Relaxed structures: Mg2Zn5O7

The Mg and Zn atoms of Mg2Zn5O7 were arranged in different patterns on the sites that they share. All patterns used one cell of 14 atoms with 7 of these sites, and the atoms and the lattice relaxed.

Mg2Zn5O7 (Imm2), Imm2 order with 29% unlike pairs, relaxed in PBEsol (VASP):
{"group": "Imm2", "cell": {"a": 3.231, "b": 22.534, "c": 4.559}, "sites": [["Mg", "4d", 0, 0.2138, 0.9934], ["O", "2a", 0, 0, 0.2528], ["O", "4d", 0, 0.1433, 0.2496], ["O", "4d", 0, 0.2847, 0.2481], ["O", "4d", 0, 0.4284, 0.2521], ["Zn", "2b", 0, 0.5, 0.0026], ["Zn", "4d", 0, 0.0714, 0.003], ["Zn", "4d", 0, 0.3568, 0.0011]]}

Mg2Zn5O7 (Imm2), Imm2 order with 29% unlike pairs, relaxed in r2SCAN (VASP):
{"group": "Imm2", "cell": {"a": 3.227, "b": 22.546, "c": 4.559}, "sites": [["Mg", "4d", 0, 0.2141, 0.0064], ["O", "2a", 0, 0, 0.7478], ["O", "4d", 0, 0.1438, 0.7517], ["O", "4d", 0, 0.2845, 0.7507], ["O", "4d", 0, 0.4282, 0.7485], ["Zn", "2b", 0, 0.5, 0.9964], ["Zn", "4d", 0, 0.0716, 0.9964], ["Zn", "4d", 0, 0.3566, 0.9991]]}

Mg2Zn5O7 (Imm2), Imm2 order with 29% unlike pairs, relaxed in vdW-DF (SIESTA):
{"group": "Imm2", "cell": {"a": 3.313, "b": 23.108, "c": 4.674}, "sites": [["Mg", "4d", 0, 0.2139, 0.0048], ["O", "2a", 0, 0, 0.7487], ["O", "4d", 0, 0.1434, 0.7511], ["O", "4d", 0, 0.2845, 0.7489], ["O", "4d", 0, 0.4285, 0.749], ["Zn", "2b", 0, 0.5, 0.999], ["Zn", "4d", 0, 0.0714, 0.9984], ["Zn", "4d", 0, 0.3568, 0.9989]]}

Mg2Zn5O7 (Imm2), Imm2 order with 48% unlike pairs, relaxed in HSE06 (VASP):
{"group": "Imm2", "cell": {"a": 3.241, "b": 22.643, "c": 4.561}, "sites": [["Mg", "4d", 0, 0.3571, 0.9991], ["O", "2a", 0, 0, 0.2527], ["O", "4d", 0, 0.1429, 0.2565], ["O", "4d", 0, 0.2864, 0.25], ["O", "4d", 0, 0.4277, 0.2503], ["Zn", "2b", 0, 0.5, 0.0056], ["Zn", "4d", 0, 0.0717, 0.0022], ["Zn", "4d", 0, 0.2142, 0.0028]]}

Mg2Zn5O7 (Imm2), Imm2 order with 48% unlike pairs, relaxed in PBEsol (VASP):
{"group": "Imm2", "cell": {"a": 3.237, "b": 22.576, "c": 4.538}, "sites": [["Mg", "4d", 0, 0.3571, 0.0016], ["O", "2a", 0, 0, 0.7461], ["O", "4d", 0, 0.1428, 0.7457], ["O", "4d", 0, 0.2861, 0.7489], ["O", "4d", 0, 0.428, 0.7484], ["Zn", "2b", 0, 0.5, 0.994], ["Zn", "4d", 0, 0.0714, 0.9979], ["Zn", "4d", 0, 0.2142, 0.9973]]}

Mg2Zn5O7 (Imm2), Imm2 order with 48% unlike pairs, relaxed in r2SCAN (VASP):
{"group": "Imm2", "cell": {"a": 3.232, "b": 22.557, "c": 4.547}, "sites": [["Mg", "4d", 0, 0.3571, 0.9989], ["O", "2a", 0, 0, 0.253], ["O", "4d", 0, 0.1429, 0.2562], ["O", "4d", 0, 0.2863, 0.2504], ["O", "4d", 0, 0.4278, 0.2507], ["Zn", "2b", 0, 0.5, 0.0052], ["Zn", "4d", 0, 0.0716, 0.0021], ["Zn", "4d", 0, 0.2142, 0.0027]]}

Mg2Zn5O7 (Imm2), Imm2 order with 48% unlike pairs, relaxed in vdW-DF (SIESTA):
{"group": "Imm2", "cell": {"a": 3.317, "b": 23.148, "c": 4.663}, "sites": [["Mg", "4d", 0, 0.3572, 0.9998], ["O", "2a", 0, 0, 0.2525], ["O", "4d", 0, 0.1428, 0.2572], ["O", "4d", 0, 0.2862, 0.2502], ["O", "4d", 0, 0.428, 0.2504], ["Zn", "2b", 0, 0.5, 0.0034], ["Zn", "4d", 0, 0.0715, 0.0019], ["Zn", "4d", 0, 0.2142, 0.0026]]}

Mg2Zn5O7 (Imm2), Imm2 order with 43% unlike pairs, relaxed in HSE06 (VASP):
{"group": "Imm2", "cell": {"a": 3.243, "b": 22.679, "c": 4.555}, "sites": [["Mg", "4d", 0, 0.4286, 0.0003], ["O", "2b", 0, 0.5, 0.7538], ["O", "4d", 0, 0.0712, 0.7441], ["O", "4d", 0, 0.2141, 0.7468], ["O", "4d", 0, 0.358, 0.7494], ["Zn", "2a", 0, 0, 0.0003], ["Zn", "4d", 0, 0.1425, 0.9975], ["Zn", "4d", 0, 0.2858, 0.9948]]}

Mg2Zn5O7 (Imm2), Imm2 order with 43% unlike pairs, relaxed in PBEsol (VASP):
{"group": "Imm2", "cell": {"a": 3.238, "b": 22.623, "c": 4.528}, "sites": [["Mg", "4d", 0, 0.4283, 0.0008], ["O", "2b", 0, 0.5, 0.7533], ["O", "4d", 0, 0.0712, 0.7464], ["O", "4d", 0, 0.2141, 0.7455], ["O", "4d", 0, 0.3575, 0.7481], ["Zn", "2a", 0, 0, 0.001], ["Zn", "4d", 0, 0.1427, 0.9975], ["Zn", "4d", 0, 0.2856, 0.9944]]}

Mg2Zn5O7 (Imm2), Imm2 order with 43% unlike pairs, relaxed in r2SCAN (VASP):
{"group": "Imm2", "cell": {"a": 3.233, "b": 22.594, "c": 4.539}, "sites": [["Mg", "4d", 0, 0.4285, 0.9999], ["O", "2b", 0, 0.5, 0.2466], ["O", "4d", 0, 0.0713, 0.2557], ["O", "4d", 0, 0.2141, 0.2533], ["O", "4d", 0, 0.3578, 0.2508], ["Zn", "2a", 0, 0, 0.0003], ["Zn", "4d", 0, 0.1426, 0.0022], ["Zn", "4d", 0, 0.2857, 0.0047]]}

Mg2Zn5O7 (Imm2), Imm2 order with 43% unlike pairs, relaxed in vdW-DF (SIESTA):
{"group": "Imm2", "cell": {"a": 3.317, "b": 23.181, "c": 4.656}, "sites": [["Mg", "4d", 0, 0.4283, 0.9996], ["O", "2b", 0, 0.5, 0.7542], ["O", "4d", 0, 0.0714, 0.7433], ["O", "4d", 0, 0.2142, 0.7469], ["O", "4d", 0, 0.3575, 0.7492], ["Zn", "2a", 0, 0, 0.9994], ["Zn", "4d", 0, 0.1428, 0.9976], ["Zn", "4d", 0, 0.2856, 0.9965]]}
